Relaxed structures: In4GaAs2Sb3

Films of In4GaAs2Sb3 with (100) faces were cut to different thicknesses. Each has the bulk's composition, and bare surfaces. Indices refer to the conventional cell of the ordered crystal (I-4m2). The in-plane lattice was held at the bulk's, and all atoms relaxed.

The (100) surface of In4GaAs2Sb3 (I-4m2), 4.4 Å film, relaxed in r2SCAN:
20
Lattice="4.4537 0 0 0 31.4123 0 0 0 15.2193" pbc="T T F"
Sb 0 20.306 5.91
Sb 0 7.59 5.966
Sb 0 26.41 6.038
As 0 13.945 6.492
As 0 1.253 6.676
In 2.227 19.025 7
In 2.227 6.474 7.247
In 2.227 25.309 7.325
Ga 2.227 0.271 7.468
In 2.227 12.92 7.49
In 0 28.626 7.73
Ga 0 15.977 7.752
In 0 9.603 7.894
In 0 22.18 7.972
In 0 3.319 8.22
As 2.227 16.959 8.543
As 2.227 29.652 8.727
Sb 2.227 10.704 9.182
Sb 2.227 4.599 9.309
Sb 2.227 23.296 9.253

The (100) surface of In4GaAs2Sb3 (I-4m2), 4.4 Å film, relaxed in PBEsol:
20
Lattice="4.4386 0 0 0 31.1834 0 0 0 15.2193" pbc="T T F"
Sb 0 20.137 5.904
Sb 0 7.519 5.974
Sb 0 26.225 6.05
As 0 13.855 6.461
As 0 1.243 6.636
In 2.219 18.882 7.019
In 2.219 6.426 7.27
In 2.219 25.131 7.338
Ga 2.219 0.276 7.456
In 2.219 12.837 7.473
In 0 28.429 7.746
Ga 0 15.868 7.764
In 0 9.539 7.881
In 0 22.017 7.949
In 0 3.29 8.2
As 2.219 16.835 8.583
As 2.219 29.446 8.758
Sb 2.219 10.633 9.169
Sb 2.219 23.111 9.245
Sb 2.219 4.546 9.315

The (100) surface of In4GaAs2Sb3 (I-4m2), 6.7 Å film, relaxed in r2SCAN:
30
Lattice="4.4537 0 0 0 31.4123 0 0 0 17.4386" pbc="T T F"
Sb 0 7.914 6.127
Sb 0 20.271 6.132
Sb 0 26.978 6.122
As 0 1.219 6.366
As 0 14.517 6.443
In 2.227 6.412 6.867
In 2.227 13.164 6.924
In 2.227 18.797 6.917
In 2.227 25.479 6.871
Ga 2.227 0.13 7.013
In 0 2.501 8.719
Sb 2.227 4.272 8.719
In 0 9.173 8.719
Sb 2.227 10.954 8.719
Ga 0 15.517 8.719
As 2.227 16.864 8.719
In 0 21.546 8.719
Sb 2.227 23.333 8.719
In 0 28.225 8.719
As 2.227 29.772 8.719
Ga 2.227 0.13 10.426
In 2.227 13.164 10.515
In 2.227 18.797 10.521
In 2.227 6.412 10.572
In 2.227 25.479 10.568
As 0 14.517 10.995
As 0 1.219 11.073
Sb 0 7.914 11.311
Sb 0 20.271 11.307
Sb 0 26.978 11.316

The (100) surface of In4GaAs2Sb3 (I-4m2), 6.7 Å film, relaxed in PBEsol:
30
Lattice="4.4386 0 0 0 31.1834 0 0 0 17.4386" pbc="T T F"
Sb 0 7.867 6.132
Sb 0 20.132 6.135
Sb 0 26.785 6.13
As 0 1.226 6.361
As 0 14.419 6.436
In 2.219 6.376 6.891
In 2.219 13.072 6.944
In 2.219 18.668 6.939
In 2.219 25.296 6.898
Ga 2.219 0.142 7.024
In 0 2.466 8.719
Sb 2.219 4.23 8.719
In 0 9.088 8.719
Sb 2.219 10.861 8.719
Ga 0 15.381 8.719
As 2.219 16.725 8.719
In 0 21.365 8.719
Sb 2.219 23.144 8.719
In 0 28 8.719
As 2.219 29.543 8.719
Ga 2.219 0.142 10.414
In 2.219 6.376 10.547
In 2.219 13.072 10.495
In 2.219 18.668 10.499
In 2.219 25.296 10.541
As 0 14.419 11.003
As 0 1.226 11.078
Sb 0 7.867 11.307
Sb 0 20.132 11.303
Sb 0 26.785 11.309

The (100) surface of In4GaAs2Sb3 (I-4m2), 8.9 Å film, relaxed in r2SCAN:
40
Lattice="4.4537 0 0 0 31.4123 0 0 0 19.6579" pbc="T T F"
Sb 0 7.888 5.932
Sb 0 20.17 6.128
Sb 0 27.021 6.146
As 0 1.161 6.357
As 0 14.596 6.48
In 2.227 6.487 6.858
In 2.227 13.278 7.032
In 2.227 18.815 7.132
In 2.227 25.598 7.054
Ga 2.227 0.174 7.153
In 0 9.28 8.413
In 0 2.687 8.527
In 0 21.699 8.521
In 0 28.372 8.649
Sb 2.227 4.405 8.722
Sb 2.227 10.999 8.659
Ga 0 15.602 8.718
Sb 2.227 23.421 8.823
As 2.227 16.894 8.9
As 2.227 29.871 8.892
As 0 1.188 10.758
Sb 0 7.714 10.835
As 0 14.165 10.766
Sb 0 20.111 10.936
Ga 2.227 31.309 10.94
In 2.227 12.666 11.009
Sb 0 26.705 10.999
In 2.227 5.992 11.136
In 2.227 18.393 11.131
In 2.227 24.986 11.245
In 0 3.109 12.526
Ga 0 15.88 12.505
In 0 9.892 12.604
In 0 28.984 12.626
In 0 22.193 12.8
As 2.227 30.302 13.178
As 2.227 16.867 13.301
Sb 2.227 4.464 13.53
Sb 2.227 11.315 13.512
Sb 2.227 23.594 13.726

The (100) surface of In4GaAs2Sb3 (I-4m2), 8.9 Å film, relaxed in PBEsol:
40
Lattice="4.4386 0 0 0 31.1834 0 0 0 19.6579" pbc="T T F"
Sb 0 7.832 5.947
Sb 0 20.014 6.123
Sb 0 26.827 6.149
As 0 1.177 6.354
As 0 14.483 6.483
In 2.219 6.451 6.9
In 2.219 13.177 7.073
In 2.219 25.424 7.084
Ga 2.219 0.199 7.164
In 2.219 18.686 7.159
In 0 9.198 8.423
In 0 2.669 8.536
In 0 21.535 8.503
In 0 28.163 8.644
Sb 2.219 10.904 8.688
Ga 0 15.48 8.72
Sb 2.219 4.374 8.755
Sb 2.219 23.24 8.829
As 2.219 16.758 8.91
As 2.219 29.65 8.89
As 0 1.167 10.748
Sb 0 7.649 10.829
As 0 14.059 10.768
Sb 0 19.965 10.903
Ga 2.219 31.072 10.938
In 2.219 12.572 11.014
Sb 0 26.495 10.97
In 2.219 18.261 11.122
In 2.219 5.943 11.155
In 2.219 24.79 11.235
In 0 3.094 12.499
Ga 0 15.79 12.494
In 0 9.833 12.574
In 0 28.768 12.585
In 0 22.042 12.758
As 2.219 30.075 13.175
As 2.219 16.769 13.304
Sb 2.219 4.423 13.535
Sb 2.219 11.235 13.509
Sb 2.219 23.424 13.711
